Ba2Ca3Ag2 (C2/m)

The starting structure is a calculated one from the Alexandria database (agm005555620).

How was it computed?
We optimised the atoms and lattice with plane-wave r2SCAN in our DFT code, keeping the symmetry. We then ran the hybrid HSE06 (our DFT code) on the result. For comparison we relaxed it with PBEsol (our DFT code).

Computing times, on virtual CPUs of a shared AMD EPYC server
Method | k-points | One run
r2SCAN (our DFT code) | 9×9×5 | 95 s on 2 CPUs
r2SCAN (GPAW) | 9×9×5 | not given
PBEsol (our DFT code) | 9×9×5 | 1.8 min on 1 CPU
mBEEF (VASP) | 9×9×5 | not given
r2SCAN+SOC (our DFT code) | 9×9×5 | 74 s on 6 CPUs
HSE06 (our DFT code) | 9×9×5 | 50 s on 16 CPUs
HSE12s (our DFT code) | 9×9×5 | 54 s on 16 CPUs
One run is the wall time to compute the 7-atom cell from scratch, at fixed geometry with those k-points, plus any analysis of its bands, orbitals and charges, which differs between methods.

HSE06 tends to make a metal's bands too wide and its moments too large, so a GGA is often nearer to measurement. The density of states is a broadened average over interpolated bands, and can be 20% or more from the value at the Fermi level itself.

Where are the atoms?
The crystal is monoclinic (C2/m). Its primitive cell in JSON:
{"lattice_angstrom": [[6.5502, -2.2357, -0.0553], [6.5502, 2.2357, -0.0553], [-4.15, 0.0, 9.3192]], "species": ["Ca", "Ca", "Ca", "Ag", "Ag", "Ba", "Ba"], "fractional": [[0.0, 0.0, 0.0], [0.1259, 0.1259, 0.4316], [0.8741, 0.8741, 0.5684], [0.3522, 0.3522, 0.767], [0.6478, 0.6478, 0.233], [0.3424, 0.3424, 0.2098], [0.6576, 0.6576, 0.7902]]}

What is known of its stability?
At 0 K, PBEsol finds no imaginary vibration at the zone centre.

What does the calculation predict?
Formation energy (eV/atom): r2SCAN gives −0.156, PBEsol gives −0.166
Volume per atom (Å³): r2SCAN gives 38.85, PBEsol gives 36.19
Bulk modulus (GPa): PBEsol gives 21
Density of states at E_F (states/eV per atom): r2SCAN gives 0.86, HSE06 gives 0.72, PBEsol gives 0.92
Shear modulus (GPa): PBEsol gives 9
Debye temperature from elasticity (K): PBEsol gives 147

It has no band gap in r2SCAN. It has none in HSE06 or HSE12s either.